Cu3Ni3Sb2 (Fmmm)

This crystal was derived from Ni3In (Pm-3m) by replacing In by Sb, then replacing 50% of the Ni by Cu in an ordered pattern.

VASP relaxed the cell in r2SCAN, with PBE PAW potentials (Ni, Cu, Sb), a 500 eV cutoff, Gaussian smearing of 0.1 eV. That geometry also served for LDA (GPAW). A copy was also relaxed with PBEsol (VASP) and the machine-learned potential MACE-MPA-0.

Computing times, on virtual CPUs of a shared Intel Xeon server
Method | k-points | One run
r2SCAN (VASP) | 9×9×9 | not given
r2SCAN (GPAW) | 9×9×9 | 8.8 min on 8 CPUs
PBEsol (VASP) | 9×9×9 | not given
LDA (GPAW) | 9×9×9 | 6.8 min on 4 CPUs
revTPSS (VASP) | 9×9×9 | not given
MACE-MPA-0 | n/a | under 1 s on 1 CPU
One run is the wall time to compute the 8-atom cell from scratch, at fixed geometry with those k-points, plus any analysis of its bands, orbitals and charges, which differs between methods.

The properties listed below are for a state with no moment on Ni. The density of states is a broadened average over interpolated bands, and can be 20% or more from the value at the Fermi level itself.

Orthorhombic, Fmmm (No. 69), with a = 7.287 Å, b = 7.545 Å, c = 7.786 Å
Ni 8c (0, 1/4, 1/4), 4a (0, 0, 0)
Cu 8e (1/4, 1/4, 0), 4b (0, 0, 1/2)
Sb 8d (1/4, 0, 1/4)

Method | Formation energy (eV/atom) | Volume per atom (Å³) | Bulk modulus (GPa) | Density of states within 0.4 eV of E_F (states/eV per atom)
r2SCAN | 0.007 | 13.38 | n/a | 0.57
PBEsol | −0.045 | 13.20 | n/a | 0.61
MACE-MPA-0 | −0.015 | 13.77 | 130 | n/a
LDA | n/a | n/a | n/a | 0.62

It has no band gap in r2SCAN, and the states at the Fermi level are mainly Ni d.

At 0 K, MACE-MPA-0 finds no imaginary vibration in a supercell of 64 atoms.